Relaxed structures: MoTaS4

One point defect at a time was put into MoTaS4: S vacancy (next to 3 Ta); Mo vacancy; Cu interstitial. The perfect cell has 24 atoms. Its lattice was held, and the atoms relaxed.

A neutral S vacancy (next to 3 Ta) in MoTaS4 (P-6m2), 24-atom cell, relaxed in rev-vdW-DF2 (VASP):
{"group": "P3m1", "cell": {"a": 6.492, "c": 12.242}, "sites": [["Mo", "1a", 0, 0, 0.0002], ["Mo", "3d", 0.5001, 0.0001, 0.0005], ["S", "1a", 0, 0, 0.3962], ["S", "1c", "2/3", "1/3", 0.1263], ["S", "1c", "2/3", "1/3", 0.8744], ["S", "3d", 0.1663, 0.3325, 0.1264], ["S", "3d", 0.1666, 0.3332, 0.8744], ["S", "3d", 0.5001, 0.0001, 0.3636], ["S", "3d", 0.5022, 0.0043, 0.6306], ["Ta", "1c", "2/3", "1/3", 0.4965], ["Ta", "3d", 0.1812, 0.3623, 0.4966]]}

A neutral Mo vacancy in MoTaS4 (P-6m2), 24-atom cell, relaxed in rev-vdW-DF2 (VASP):
{"group": "P-6m2", "cell": {"a": 6.492, "c": 12.242}, "sites": [["Mo", "3j", 0.0106, 0.5053, 0], ["S", "2g", 0, 0, 0.3703], ["S", "2i", "2/3", "1/3", 0.1238], ["S", "6n", 0.172, 0.344, 0.1257], ["S", "6n", 0.5002, 0.0004, 0.3696], ["Ta", "1f", "2/3", "1/3", 0.5], ["Ta", "3k", 0.1672, 0.3345, 0.5]]}

A neutral Cu interstitial in MoTaS4 (P-6m2), 24-atom cell, relaxed in rev-vdW-DF2 (VASP):
{"group": "P3m1", "cell": {"a": 6.492, "c": 12.242}, "sites": [["Cu", "1c", "2/3", "1/3", 0.2905], ["Mo", "1a", 0, 0, 0.9986], ["Mo", "3d", 0.0041, 0.5021, 0.9969], ["S", "1a", 0, 0, 0.3795], ["S", "1a", 0, 0, 0.647], ["S", "1c", "2/3", "1/3", 0.1169], ["S", "1c", "2/3", "1/3", 0.8719], ["S", "3d", 0.0018, 0.5009, 0.6419], ["S", "3d", 0.0111, 0.5055, 0.3844], ["S", "3d", 0.1662, 0.3324, 0.8713], ["S", "3d", 0.1672, 0.3345, 0.1244], ["Ta", "1c", "2/3", "1/3", 0.5151], ["Ta", "3d", 0.1613, 0.3226, 0.5141]]}
